Relaxed structures: Mg2Au2Ga

Biaxial strain was applied to Mg2Au2Ga in the (010) plane. Positive strain is tensile. Indices refer to the conventional cell of the ordered crystal (Immm). The atoms and the rest of the lattice relaxed, so that the only stress is the imposed one.

Mg2Au2Ga (Immm), relaxed in mBEEF (VASP):
{"group": "Immm", "cell": {"a": 4.227, "b": 5.499, "c": 7.927}, "sites": [["Au", "4g", 0, 0.2597, 0], ["Ga", "2b", 0, 0.5, 0.5], ["Mg", "4i", 0, 0, 0.3087]]}

Mg2Au2Ga (Immm), relaxed in BLYP (SIESTA) (doubtful: it relaxed to a cell whose proportions differ from the given one's by over 8%):
{"group": "Immm", "cell": {"a": 4.19, "b": 6.215, "c": 7.928}, "sites": [["Au", "4g", 0, 0.2736, 0], ["Ga", "2b", 0, 0.5, 0.5], ["Mg", "4i", 0, 0, 0.3018]]}

Mg2Au2Ga (Immm), +1% biaxial strain in the (010) plane, relaxed in r2SCAN (VASP):
{"group": "Immm", "cell": {"a": 4.301, "b": 5.534, "c": 7.951}, "sites": [["Au", "4g", 0, 0.2587, 0], ["Ga", "2b", 0, 0.5, 0.5], ["Mg", "4i", 0, 0, 0.3097]]}

Mg2Au2Ga (Immm), +1% biaxial strain in the (010) plane, relaxed in PBEsol (VASP):
{"group": "Immm", "cell": {"a": 4.296, "b": 5.503, "c": 7.945}, "sites": [["Au", "4g", 0, 0.2588, 0], ["Ga", "2b", 0, 0.5, 0.5], ["Mg", "4i", 0, 0, 0.3092]]}

Mg2Au2Ga (Immm), +1% biaxial strain in the (010) plane, relaxed in mBEEF (VASP):
{"group": "Immm", "cell": {"a": 4.269, "b": 5.455, "c": 8.005}, "sites": [["Au", "4g", 0, 0.2583, 0], ["Ga", "2b", 0, 0.5, 0.5], ["Mg", "4i", 0, 0, 0.3092]]}

Mg2Au2Ga (Immm), +1% biaxial strain in the (010) plane, relaxed in BLYP (SIESTA) (doubtful: it relaxed to a cell whose proportions differ from the given one's by over 8%):
{"group": "Immm", "cell": {"a": 4.223, "b": 6.124, "c": 8.003}, "sites": [["Au", "4g", 0, 0.2715, 0], ["Ga", "2b", 0, 0.5, 0.5], ["Mg", "4i", 0, 0, 0.3031]]}

Mg2Au2Ga (Immm), +2% biaxial strain in the (010) plane, relaxed in r2SCAN (VASP):
{"group": "Immm", "cell": {"a": 4.344, "b": 5.493, "c": 8.029}, "sites": [["Au", "4g", 0, 0.2575, 0], ["Ga", "2b", 0, 0.5, 0.5], ["Mg", "4i", 0, 0, 0.3103]]}

Mg2Au2Ga (Immm), +2% biaxial strain in the (010) plane, relaxed in PBEsol (VASP):
{"group": "Immm", "cell": {"a": 4.339, "b": 5.464, "c": 8.024}, "sites": [["Au", "4g", 0, 0.2576, 0], ["Ga", "2b", 0, 0.5, 0.5], ["Mg", "4i", 0, 0, 0.3098]]}

Mg2Au2Ga (Immm), +2% biaxial strain in the (010) plane, relaxed in mBEEF (VASP):
{"group": "Immm", "cell": {"a": 4.312, "b": 5.425, "c": 8.085}, "sites": [["Au", "4g", 0, 0.2573, 0], ["Ga", "2b", 0, 0.5, 0.5], ["Mg", "4i", 0, 0, 0.3098]]}

Mg2Au2Ga (Immm), +2% biaxial strain in the (010) plane, relaxed in BLYP (SIESTA) (doubtful: it relaxed to a cell whose proportions differ from the given one's by over 8%):
{"group": "Immm", "cell": {"a": 4.264, "b": 6.031, "c": 8.083}, "sites": [["Au", "4g", 0, 0.2693, 0], ["Ga", "2b", 0, 0.5, 0.5], ["Mg", "4i", 0, 0, 0.3046]]}

Mg2Au2Ga (Immm), +3% biaxial strain in the (010) plane, relaxed in r2SCAN (VASP):
{"group": "Immm", "cell": {"a": 4.386, "b": 5.463, "c": 8.108}, "sites": [["Au", "4g", 0, 0.2565, 0], ["Ga", "2b", 0, 0.5, 0.5], ["Mg", "4i", 0, 0, 0.311]]}

Mg2Au2Ga (Immm), +3% biaxial strain in the (010) plane, relaxed in PBEsol (VASP):
{"group": "Immm", "cell": {"a": 4.381, "b": 5.434, "c": 8.102}, "sites": [["Au", "4g", 0, 0.2567, 0], ["Ga", "2b", 0, 0.5, 0.5], ["Mg", "4i", 0, 0, 0.3103]]}

Mg2Au2Ga (Immm), +3% biaxial strain in the (010) plane, relaxed in mBEEF (VASP):
{"group": "Immm", "cell": {"a": 4.354, "b": 5.396, "c": 8.164}, "sites": [["Au", "4g", 0, 0.2564, 0], ["Ga", "2b", 0, 0.5, 0.5], ["Mg", "4i", 0, 0, 0.3104]]}

Mg2Au2Ga (Immm), +3% biaxial strain in the (010) plane, relaxed in BLYP (SIESTA) (doubtful: it relaxed to a cell whose proportions differ from the given one's by over 8%):
{"group": "Immm", "cell": {"a": 4.306, "b": 5.952, "c": 8.162}, "sites": [["Au", "4g", 0, 0.2673, 0], ["Ga", "2b", 0, 0.5, 0.5], ["Mg", "4i", 0, 0, 0.3057]]}

Mg2Au2Ga (Immm), +3% biaxial strain in the (010) plane, other dimensions held, relaxed in r2SCAN (VASP):
{"group": "Immm", "cell": {"a": 4.386, "b": 5.586, "c": 8.108}, "sites": [["Au", "4g", 0, 0.2578, 0], ["Ga", "2b", 0, 0.5, 0.5], ["Mg", "4i", 0, 0, 0.3103]]}

Mg2Au2Ga (Immm), +3% biaxial strain in the (010) plane, other dimensions held, relaxed in PBEsol (VASP):
{"group": "Immm", "cell": {"a": 4.381, "b": 5.554, "c": 8.102}, "sites": [["Au", "4g", 0, 0.258, 0], ["Ga", "2b", 0, 0.5, 0.5], ["Mg", "4i", 0, 0, 0.3096]]}

Mg2Au2Ga (Immm), +3% biaxial strain in the (010) plane, other dimensions held, relaxed in mBEEF (VASP):
{"group": "Immm", "cell": {"a": 4.354, "b": 5.5, "c": 8.164}, "sites": [["Au", "4g", 0, 0.2573, 0], ["Ga", "2b", 0, 0.5, 0.5], ["Mg", "4i", 0, 0, 0.31]]}

Mg2Au2Ga (Immm), +3% biaxial strain in the (010) plane, other dimensions held, relaxed in BLYP (SIESTA) (doubtful: it relaxed to a cell whose proportions differ from the given one's by over 8%):
{"group": "Immm", "cell": {"a": 4.306, "b": 6.232, "c": 8.162}, "sites": [["Au", "4g", 0, 0.2721, 0], ["Ga", "2b", 0, 0.5, 0.5], ["Mg", "4i", 0, 0, 0.303]]}
